SnZn3Te4 (P-43m)

SnZn3Te4 was modelled from PbZn3S4 (P-43m; itself made from CdZn3S4 by substitution) by replacing S by Te, then replacing Pb by Sn.

Method
The geometry is from r2SCAN (our DFT code, 500 eV cutoff) under symmetry constraints. Values from PBEsol (our DFT code), the machine-learned potential PET-OMat-S and the hybrid HSE06 (our DFT code) follow a separate relaxation.

Computing times, on virtual CPUs of a shared AMD EPYC server
Method | k-points | One run
r2SCAN (our DFT code) | 6×6×6 | 67 s on 1 CPU
PBEsol (our DFT code) | 6×6×6 | 44 s on 1 CPU
mBEEF (VASP) | 6×6×6 | not given
SCAN (VASP) | 6×6×6 | not given
HSE06 (our DFT code) | 6×6×6 | 89 s on 8 CPUs
PET-OMat-S | n/a | under 1 s on 1 CPU
One run is the wall time to compute the 8-atom cell from scratch, at fixed geometry with those k-points, plus any analysis of its bands, orbitals and charges, which differs between methods.

A machine-learned potential finds that this structure, once disturbed, distorts and gains at least 13 meV per atom. The density of states is a broadened average over interpolated bands, and can be 20% or more from the value at the Fermi level itself.

Structure
The crystal is cubic (P-43m). Its primitive cell in POSCAR format:
SnZn3Te4
1.0
6.3913 0 0
0 6.3913 0
0 0 6.3913
Te Zn Sn
4 3 1
Direct
0.2728 0.2728 0.2728
0.7272 0.7272 0.2728
0.2728 0.7272 0.7272
0.7272 0.2728 0.7272
0 0.5 0.5
0.5 0 0.5
0.5 0.5 0
0 0 0

Properties
Property | Method and value
Formation energy (eV/atom) | r2SCAN gives −0.320, PBEsol gives −0.199, PET-OMat-S gives −0.303, HSE06 gives −0.370
Volume per atom (Å³) | r2SCAN gives 32.63, PBEsol gives 31.75, PET-OMat-S gives 33.71, HSE06 gives 33.05
Density of states at E_F (states/eV per atom) | r2SCAN gives 0.15, PBEsol gives 0.19
Highest phonon at Γ (cm⁻¹) | r2SCAN gives 157, PBEsol gives 164, PET-OMat-S gives 153, HSE06 gives 158

It has no band gap in r2SCAN, and the states at the Fermi level are mainly Te p and Sn s. BLYP in the program VASP disagrees on the volume per atom, giving 36.18 Å³.

Stability
At 0 K, r2SCAN finds no imaginary vibration at the zone centre, though PBEsol finds almost no stiffness against one strain.